Relaxed structures: Ba3CaTa2O9

In Ba3CaTa2O9, one Ta atom in 6 was replaced by Nb or W. All runs used one cell of 45 atoms, in which the atoms and the lattice relaxed.

Ba3CaTa2O9 (P-3m1), relaxed in r2SCAN+rVV10:
{"group": "P-3m1", "cell": {"a": 5.887, "c": 7.271}, "sites": [["Ba", "1a", 0, 0, 0], ["Ba", "2d", "1/3", "2/3", 0.6662], ["Ca", "1b", 0, 0, 0.5], ["O", "3e", 0, 0.5, 0], ["O", "6i", 0.1769, 0.3538, 0.3135], ["Ta", "2d", "1/3", "2/3", 0.1681]]}

Nb substituting for Ta in Ba3CaTa2O9 (P-3m1), 1 in 6, relaxed in HSE06:
{"group": "R3", "cell": {"a": 10.22, "c": 21.892}, "sites": [["Ba", "3a", 0, 0, 0.2243], ["Ba", "3a", 0, 0, 0.5566], ["Ba", "3a", 0, 0, 0.8908], ["Ba", "9b", 0.0006, 0.6668, 0.6665], ["Ba", "9b", 0.0008, 0.3334, 0.4435], ["Ca", "9b", 0.0002, 0.6668, 0.5001], ["Nb", "3a", 0, 0, 0.0573], ["O", "9b", 0, 0.1679, 0.9999], ["O", "9b", 0.0002, 0.4893, 0.229], ["O", "9b", 0.0003, 0.4898, 0.8959], ["O", "9b", 0.0004, 0.1665, 0.3333], ["O", "9b", 0.0006, 0.844, 0.7706], ["O", "9b", 0.1556, 0.1556, 0.1038], ["O", "9b", 0.1562, 0.3338, 0.8958], ["O", "9b", 0.1565, 0.1559, 0.4374], ["O", "9b", 0.1667, 0.0005, 0.6666], ["Ta", "3a", 0, 0, 0.3896], ["Ta", "3a", 0, 0, 0.7229], ["Ta", "9b", 0.0001, 0.3334, 0.6105]]}

Nb substituting for Ta in Ba3CaTa2O9 (P-3m1), 1 in 6, relaxed in PBEsol:
{"group": "R3", "cell": {"a": 10.174, "c": 21.783}, "sites": [["Ba", "3a", 0, 0, 0.2234], ["Ba", "3a", 0, 0, 0.5568], ["Ba", "3a", 0, 0, 0.8894], ["Ba", "9b", 0.0005, 0.3334, 0.7774], ["Ba", "9b", 0.0006, 0.6667, 0.9999], ["Ca", "9b", 0.0003, 0.6669, 0.8335], ["Nb", "3a", 0, 0, 0.3903], ["O", "9b", 0.0001, 0.1677, 0.3333], ["O", "9b", 0.0002, 0.4903, 0.562], ["O", "9b", 0.0003, 0.4908, 0.2288], ["O", "9b", 0.0004, 0.1665, 0.6666], ["O", "9b", 0.0006, 0.843, 0.1044], ["O", "9b", 0.157, 0.1569, 0.4377], ["O", "9b", 0.1572, 0.3337, 0.2287], ["O", "9b", 0.1575, 0.157, 0.7711], ["O", "9b", 0.1667, 0.0005, 0.9999], ["Ta", "3a", 0, 0, 0.0561], ["Ta", "3a", 0, 0, 0.7228], ["Ta", "9b", 0, 0.3333, 0.6106]]}

Nb substituting for Ta in Ba3CaTa2O9 (P-3m1), 1 in 6, relaxed in r2SCAN:
{"group": "R3", "cell": {"a": 10.235, "c": 21.897}, "sites": [["Ba", "3a", 0, 0, 0.2234], ["Ba", "3a", 0, 0, 0.556], ["Ba", "3a", 0, 0, 0.8899], ["Ba", "9b", 0.0005, 0.6668, 0.6665], ["Ba", "9b", 0.0006, 0.3334, 0.4441], ["Ca", "9b", 0.0004, 0.667, 0.5002], ["Nb", "3a", 0, 0, 0.0571], ["O", "9b", 0.0001, 0.1681, 0.9999], ["O", "9b", 0.0002, 0.4899, 0.8956], ["O", "9b", 0.0002, 0.4893, 0.2288], ["O", "9b", 0.0005, 0.1665, 0.3332], ["O", "9b", 0.0005, 0.844, 0.7709], ["O", "9b", 0.1561, 0.1561, 0.1043], ["O", "9b", 0.1562, 0.3338, 0.8955], ["O", "9b", 0.1565, 0.1561, 0.4376], ["O", "9b", 0.1667, 0.0005, 0.6666], ["Ta", "3a", 0, 0, 0.3895], ["Ta", "3a", 0, 0, 0.7228], ["Ta", "9b", 0, 0.3333, 0.2772]]}

Nb substituting for Ta in Ba3CaTa2O9 (P-3m1), 1 in 6, relaxed in r2SCAN+rVV10:
{"group": "R3", "cell": {"a": 10.199, "c": 21.815}, "sites": [["Ba", "3a", 0, 0, 0.2228], ["Ba", "3a", 0, 0, 0.5562], ["Ba", "3a", 0, 0, 0.8889], ["Ba", "9b", 0.0005, 0.6667, 0.9999], ["Ba", "9b", 0.0005, 0.3334, 0.7779], ["Ca", "9b", 0.0004, 0.667, 0.8335], ["Nb", "3a", 0, 0, 0.3903], ["O", "9b", 0.0001, 0.168, 0.3333], ["O", "9b", 0.0002, 0.4896, 0.562], ["O", "9b", 0.0002, 0.4902, 0.2288], ["O", "9b", 0.0004, 0.1665, 0.6666], ["O", "9b", 0.0005, 0.8437, 0.1044], ["O", "9b", 0.1564, 0.1564, 0.4378], ["O", "9b", 0.1565, 0.3337, 0.2287], ["O", "9b", 0.1568, 0.1564, 0.7711], ["O", "9b", 0.1667, 0.0005, 0.9999], ["Ta", "3a", 0, 0, 0.056], ["Ta", "3a", 0, 0, 0.7227], ["Ta", "9b", 0, 0.3333, 0.6107]]}

W substituting for Ta in Ba3CaTa2O9 (P-3m1), 1 in 6, spin-polarized, relaxed in HSE06:
{"group": "R3", "cell": {"a": 10.226, "c": 21.794}, "sites": [["Ba", "3a", 0, 0, 0.2257], ["Ba", "3a", 0, 0, 0.556], ["Ba", "3a", 0, 0, 0.8896], ["Ba", "9b", 0.0002, 0.6668, 0.6666], ["Ba", "9b", 0.0004, 0.3334, 0.7769], ["Ca", "9b", 0.0005, 0.6669, 0.1665], ["O", "9b", 0.0003, 0.1691, 0.335], ["O", "9b", 0.0004, 0.49, 0.8962], ["O", "9b", 0.0008, 0.4884, 0.2283], ["O", "9b", 0.0012, 0.1666, 0.6665], ["O", "9b", 0.0014, 0.8444, 0.1041], ["O", "9b", 0.1559, 0.1555, 0.4355], ["O", "9b", 0.1562, 0.1559, 0.771], ["O", "9b", 0.1572, 0.3342, 0.8963], ["O", "9b", 0.1671, 0.0018, 0.9997], ["Ta", "3a", 0, 0, 0.0564], ["Ta", "3a", 0, 0, 0.7228], ["Ta", "9b", 0.0001, 0.3333, 0.9441], ["W", "3a", 0, 0, 0.389]]}

W substituting for Ta in Ba3CaTa2O9 (P-3m1), 1 in 6, spin-polarized, relaxed in PBEsol:
{"group": "R3", "cell": {"a": 10.163, "c": 21.72}, "sites": [["Ba", "3a", 0, 0, 0.2226], ["Ba", "3a", 0, 0, 0.5558], ["Ba", "3a", 0, 0, 0.8889], ["Ba", "9b", 0.0001, 0.6664, 0.3331], ["Ba", "9b", 0.0011, 0.3334, 0.7777], ["Ca", "9b", 0.0001, 0.6678, 0.4999], ["O", "9b", 0, 0.1669, 0.6668], ["O", "9b", 0.0001, 0.8455, 0.4369], ["O", "9b", 0.0001, 0.1646, 0.3343], ["O", "9b", 0.0002, 0.4891, 0.2282], ["O", "9b", 0.0003, 0.4913, 0.8957], ["O", "9b", 0.0014, 0.8432, 0.1047], ["O", "9b", 0.1575, 0.1572, 0.7714], ["O", "9b", 0.1589, 0.3345, 0.8958], ["O", "9b", 0.1668, 0.4997, 0.6667], ["Ta", "3a", 0, 0, 0.056], ["Ta", "3a", 0, 0, 0.7227], ["Ta", "9b", 0.0007, 0.3338, 0.9442], ["W", "3a", 0, 0, 0.3882]]}

W substituting for Ta in Ba3CaTa2O9 (P-3m1), 1 in 6, spin-polarized, relaxed in r2SCAN:
{"group": "R3", "cell": {"a": 10.238, "c": 21.794}, "sites": [["Ba", "3a", 0, 0, 0.2247], ["Ba", "3a", 0, 0, 0.5554], ["Ba", "3a", 0, 0, 0.889], ["Ba", "9b", 0.0004, 0.667, 0.6665], ["Ba", "9b", 0.0008, 0.3334, 0.7776], ["Ca", "9b", 0.0006, 0.6668, 0.1665], ["O", "9b", 0.0003, 0.1686, 0.335], ["O", "9b", 0.0003, 0.4901, 0.8959], ["O", "9b", 0.0007, 0.4885, 0.2281], ["O", "9b", 0.001, 0.1666, 0.6665], ["O", "9b", 0.0011, 0.8442, 0.1045], ["O", "9b", 0.156, 0.1556, 0.4358], ["O", "9b", 0.1563, 0.1561, 0.7712], ["O", "9b", 0.1573, 0.3341, 0.8961], ["O", "9b", 0.167, 0.0016, 0.9998], ["Ta", "3a", 0, 0, 0.0563], ["Ta", "3a", 0, 0, 0.7227], ["Ta", "9b", 0.0002, 0.3334, 0.9442], ["W", "3a", 0, 0, 0.3887]]}

W substituting for Ta in Ba3CaTa2O9 (P-3m1), 1 in 6, spin-polarized, relaxed in r2SCAN+rVV10:
{"group": "R3", "cell": {"a": 10.203, "c": 21.712}, "sites": [["Ba", "3a", 0, 0, 0.2215], ["Ba", "3a", 0, 0, 0.5553], ["Ba", "3a", 0, 0, 0.8908], ["Ba", "9b", 0.0004, 0.6671, 0.3332], ["Ba", "9b", 0.0009, 0.3334, 0.4447], ["Ca", "9b", 0.0007, 0.6667, 0.8332], ["O", "9b", 0.0003, 0.1685, 0.0017], ["O", "9b", 0.0004, 0.4905, 0.5624], ["O", "9b", 0.0006, 0.4887, 0.8947], ["O", "9b", 0.001, 0.1666, 0.3332], ["O", "9b", 0.0011, 0.8439, 0.7713], ["O", "9b", 0.1563, 0.1559, 0.1026], ["O", "9b", 0.1566, 0.1564, 0.438], ["O", "9b", 0.1577, 0.3341, 0.5626], ["O", "9b", 0.167, 0.0015, 0.6665], ["Ta", "3a", 0, 0, 0.3893], ["Ta", "3a", 0, 0, 0.7229], ["Ta", "9b", 0.0003, 0.3335, 0.6109], ["W", "3a", 0, 0, 0.0554]]}
